Relaxed structures: MgSnO3

Biaxial strain was applied to MgSnO3 in the (001) plane. Positive strain is tensile. Indices refer to the conventional cell of the ordered crystal (P21/m). The atoms and the rest of the lattice relaxed, so that the only stress is the imposed one.

MgSnO3 (P21/m), relaxed in r2SCAN+D3(BJ) (our DFT code):
{"group": "P2_1/m", "cell": {"a": 5.694, "b": 3.232, "c": 7.764, "beta": 108.41}, "sites": [["Mg", "2e", 0.2205, 0.75, 0.1277], ["O", "2e", 0.0334, 0.75, 0.8594], ["O", "2e", 0.1896, 0.25, 0.5262], ["O", "2e", 0.4425, 0.25, 0.1803], ["Sn", "2e", 0.209, 0.75, 0.6802]]}

MgSnO3 (P21/m), relaxed in optB88-vdW (VASP):
{"group": "P2_1/m", "cell": {"a": 5.747, "b": 3.255, "c": 7.817, "beta": 107.82}, "sites": [["Mg", "2e", 0.2185, 0.75, 0.128], ["O", "2e", 0.0347, 0.75, 0.8607], ["O", "2e", 0.1918, 0.25, 0.5236], ["O", "2e", 0.4384, 0.25, 0.1803], ["Sn", "2e", 0.2136, 0.75, 0.6806]]}

MgSnO3 (P21/m), relaxed in HSE06+D3(BJ) (our DFT code):
{"group": "P2_1/m", "cell": {"a": 5.663, "b": 3.213, "c": 7.692, "beta": 107.7}, "sites": [["Mg", "2e", 0.2181, 0.75, 0.1274], ["O", "2e", 0.0361, 0.75, 0.859], ["O", "2e", 0.1906, 0.25, 0.5262], ["O", "2e", 0.4398, 0.25, 0.1811], ["Sn", "2e", 0.2143, 0.75, 0.6799]]}

MgSnO3 (P21/m), -3% biaxial strain in the (001) plane, relaxed in r2SCAN+D3(BJ) (our DFT code):
{"group": "P2_1/m", "cell": {"a": 5.522, "b": 3.135, "c": 7.807, "beta": 105.3}, "sites": [["Mg", "2e", 0.2227, 0.75, 0.1199], ["O", "2e", 0.0328, 0.75, 0.8597], ["O", "2e", 0.1978, 0.25, 0.5158], ["O", "2e", 0.45, 0.25, 0.18], ["Sn", "2e", 0.209, 0.75, 0.674]]}

MgSnO3 (P21/m), -3% biaxial strain in the (001) plane, relaxed in rVV10 (our DFT code):
{"group": "P2_1/m", "cell": {"a": 5.607, "b": 3.176, "c": 7.884, "beta": 104.17}, "sites": [["Mg", "2e", 0.219, 0.75, 0.1204], ["O", "2e", 0.0369, 0.75, 0.8611], ["O", "2e", 0.2024, 0.25, 0.5149], ["O", "2e", 0.4423, 0.25, 0.1794], ["Sn", "2e", 0.2198, 0.75, 0.675]]}

MgSnO3 (P21/m), -3% biaxial strain in the (001) plane, relaxed in optB88-vdW (VASP):
{"group": "P2_1/m", "cell": {"a": 5.576, "b": 3.157, "c": 7.864, "beta": 104.69}, "sites": [["Mg", "2e", 0.2208, 0.75, 0.1201], ["O", "2e", 0.0344, 0.75, 0.8609], ["O", "2e", 0.2003, 0.25, 0.5136], ["O", "2e", 0.4459, 0.25, 0.1795], ["Sn", "2e", 0.2142, 0.75, 0.6744]]}

MgSnO3 (P21/m), -3% biaxial strain in the (001) plane, relaxed in HSE06+D3(BJ) (our DFT code):
{"group": "P2_1/m", "cell": {"a": 5.495, "b": 3.117, "c": 7.736, "beta": 104.55}, "sites": [["Mg", "2e", 0.2207, 0.75, 0.1193], ["O", "2e", 0.0348, 0.75, 0.859], ["O", "2e", 0.1991, 0.25, 0.5162], ["O", "2e", 0.4474, 0.25, 0.1799], ["Sn", "2e", 0.2149, 0.75, 0.6739]]}

MgSnO3 (P21/m), -1.5% biaxial strain in the (001) plane, relaxed in r2SCAN+D3(BJ) (our DFT code):
{"group": "P2_1/m", "cell": {"a": 5.607, "b": 3.184, "c": 7.784, "beta": 106.86}, "sites": [["Mg", "2e", 0.221, 0.75, 0.1241], ["O", "2e", 0.0337, 0.75, 0.8597], ["O", "2e", 0.1936, 0.25, 0.5206], ["O", "2e", 0.4457, 0.25, 0.1806], ["Sn", "2e", 0.2092, 0.75, 0.6768]]}

MgSnO3 (P21/m), -1.5% biaxial strain in the (001) plane, relaxed in rVV10 (our DFT code):
{"group": "P2_1/m", "cell": {"a": 5.692, "b": 3.225, "c": 7.859, "beta": 105.79}, "sites": [["Mg", "2e", 0.2176, 0.75, 0.1246], ["O", "2e", 0.0375, 0.75, 0.8612], ["O", "2e", 0.1977, 0.25, 0.5196], ["O", "2e", 0.4384, 0.25, 0.1804], ["Sn", "2e", 0.2189, 0.75, 0.6779]]}

MgSnO3 (P21/m), -1.5% biaxial strain in the (001) plane, relaxed in optB88-vdW (VASP):
{"group": "P2_1/m", "cell": {"a": 5.661, "b": 3.206, "c": 7.84, "beta": 106.25}, "sites": [["Mg", "2e", 0.2191, 0.75, 0.1244], ["O", "2e", 0.0351, 0.75, 0.8609], ["O", "2e", 0.196, 0.25, 0.5184], ["O", "2e", 0.4416, 0.25, 0.1802], ["Sn", "2e", 0.214, 0.75, 0.6773]]}

MgSnO3 (P21/m), -1.5% biaxial strain in the (001) plane, relaxed in HSE06+D3(BJ) (our DFT code):
{"group": "P2_1/m", "cell": {"a": 5.578, "b": 3.165, "c": 7.713, "beta": 106.12}, "sites": [["Mg", "2e", 0.2188, 0.75, 0.1237], ["O", "2e", 0.036, 0.75, 0.859], ["O", "2e", 0.1947, 0.25, 0.521], ["O", "2e", 0.443, 0.25, 0.1807], ["Sn", "2e", 0.2149, 0.75, 0.6768]]}

MgSnO3 (P21/m), +1.5% biaxial strain in the (001) plane, relaxed in r2SCAN+D3(BJ) (our DFT code):
{"group": "P2_1/m", "cell": {"a": 5.779, "b": 3.281, "c": 7.749, "beta": 110.01}, "sites": [["Mg", "2e", 0.221, 0.75, 0.1306], ["O", "2e", 0.032, 0.75, 0.8589], ["O", "2e", 0.1859, 0.25, 0.5323], ["O", "2e", 0.4403, 0.25, 0.1795], ["Sn", "2e", 0.2082, 0.75, 0.6837]]}

MgSnO3 (P21/m), +1.5% biaxial strain in the (001) plane, relaxed in rVV10 (our DFT code):
{"group": "P2_1/m", "cell": {"a": 5.864, "b": 3.323, "c": 7.828, "beta": 109.12}, "sites": [["Mg", "2e", 0.2184, 0.75, 0.131], ["O", "2e", 0.0349, 0.75, 0.8606], ["O", "2e", 0.1892, 0.25, 0.531], ["O", "2e", 0.4342, 0.25, 0.1794], ["Sn", "2e", 0.2157, 0.75, 0.6849]]}

MgSnO3 (P21/m), +1.5% biaxial strain in the (001) plane, relaxed in optB88-vdW (VASP):
{"group": "P2_1/m", "cell": {"a": 5.834, "b": 3.303, "c": 7.804, "beta": 109.47}, "sites": [["Mg", "2e", 0.2192, 0.75, 0.1309], ["O", "2e", 0.033, 0.75, 0.8601], ["O", "2e", 0.188, 0.25, 0.5298], ["O", "2e", 0.4364, 0.25, 0.1792], ["Sn", "2e", 0.2123, 0.75, 0.6843]]}

MgSnO3 (P21/m), +1.5% biaxial strain in the (001) plane, relaxed in HSE06+D3(BJ) (our DFT code):
{"group": "P2_1/m", "cell": {"a": 5.748, "b": 3.261, "c": 7.68, "beta": 109.34}, "sites": [["Mg", "2e", 0.2187, 0.75, 0.1305], ["O", "2e", 0.0348, 0.75, 0.8586], ["O", "2e", 0.1867, 0.25, 0.5322], ["O", "2e", 0.4379, 0.25, 0.1804], ["Sn", "2e", 0.213, 0.75, 0.6835]]}

MgSnO3 (P21/m), +3% biaxial strain in the (001) plane, relaxed in r2SCAN+D3(BJ) (our DFT code):
{"group": "P2_1/m", "cell": {"a": 5.866, "b": 3.329, "c": 7.739, "beta": 111.65}, "sites": [["Mg", "2e", 0.2225, 0.75, 0.1331], ["O", "2e", 0.0297, 0.75, 0.858], ["O", "2e", 0.1823, 0.25, 0.5389], ["O", "2e", 0.4389, 0.25, 0.1779], ["Sn", "2e", 0.207, 0.75, 0.6876]]}

MgSnO3 (P21/m), +3% biaxial strain in the (001) plane, relaxed in rVV10 (our DFT code):
{"group": "P2_1/m", "cell": {"a": 5.951, "b": 3.372, "c": 7.817, "beta": 110.77}, "sites": [["Mg", "2e", 0.2199, 0.75, 0.1335], ["O", "2e", 0.0327, 0.75, 0.8599], ["O", "2e", 0.1853, 0.25, 0.5372], ["O", "2e", 0.4331, 0.25, 0.1784], ["Sn", "2e", 0.2139, 0.75, 0.6886]]}

MgSnO3 (P21/m), +3% biaxial strain in the (001) plane, relaxed in optB88-vdW (VASP):
{"group": "P2_1/m", "cell": {"a": 5.921, "b": 3.352, "c": 7.79, "beta": 111.06}, "sites": [["Mg", "2e", 0.2204, 0.75, 0.1336], ["O", "2e", 0.031, 0.75, 0.8594], ["O", "2e", 0.1842, 0.25, 0.536], ["O", "2e", 0.4349, 0.25, 0.1784], ["Sn", "2e", 0.2111, 0.75, 0.688]]}

MgSnO3 (P21/m), +3% biaxial strain in the (001) plane, relaxed in HSE06+D3(BJ) (our DFT code):
{"group": "P2_1/m", "cell": {"a": 5.834, "b": 3.309, "c": 7.671, "beta": 111.0}, "sites": [["Mg", "2e", 0.2203, 0.75, 0.133], ["O", "2e", 0.0327, 0.75, 0.8579], ["O", "2e", 0.1829, 0.25, 0.5385], ["O", "2e", 0.4368, 0.25, 0.1794], ["Sn", "2e", 0.2113, 0.75, 0.6871]]}

MgSnO3 (P21/m), +3% biaxial strain in the (001) plane, other dimensions held, relaxed in r2SCAN+D3(BJ) (our DFT code):
{"group": "P2_1/m", "cell": {"a": 5.864, "b": 3.329, "c": 7.786, "beta": 108.9}, "sites": [["Mg", "2e", 0.2207, 0.75, 0.1291], ["O", "2e", 0.0356, 0.75, 0.8598], ["O", "2e", 0.1822, 0.25, 0.5387], ["O", "2e", 0.4391, 0.25, 0.1831], ["Sn", "2e", 0.2139, 0.75, 0.6853]]}

MgSnO3 (P21/m), +3% biaxial strain in the (001) plane, other dimensions held, relaxed in rVV10 (our DFT code):
{"group": "P2_1/m", "cell": {"a": 5.951, "b": 3.372, "c": 7.86, "beta": 107.9}, "sites": [["Mg", "2e", 0.2157, 0.75, 0.1299], ["O", "2e", 0.0392, 0.75, 0.8617], ["O", "2e", 0.187, 0.25, 0.5393], ["O", "2e", 0.4299, 0.25, 0.182], ["Sn", "2e", 0.2248, 0.75, 0.6881]]}

MgSnO3 (P21/m), +3% biaxial strain in the (001) plane, other dimensions held, relaxed in optB88-vdW (VASP):
{"group": "P2_1/m", "cell": {"a": 5.92, "b": 3.352, "c": 7.838, "beta": 108.3}, "sites": [["Mg", "2e", 0.2174, 0.75, 0.1298], ["O", "2e", 0.0372, 0.75, 0.8611], ["O", "2e", 0.1851, 0.25, 0.5372], ["O", "2e", 0.4332, 0.25, 0.1825], ["Sn", "2e", 0.2201, 0.75, 0.6867]]}

MgSnO3 (P21/m), +3% biaxial strain in the (001) plane, other dimensions held, relaxed in HSE06+D3(BJ) (our DFT code):
{"group": "P2_1/m", "cell": {"a": 5.833, "b": 3.309, "c": 7.713, "beta": 108.19}, "sites": [["Mg", "2e", 0.2171, 0.75, 0.1293], ["O", "2e", 0.0389, 0.75, 0.8596], ["O", "2e", 0.1843, 0.25, 0.54], ["O", "2e", 0.435, 0.25, 0.1835], ["Sn", "2e", 0.2207, 0.75, 0.686]]}
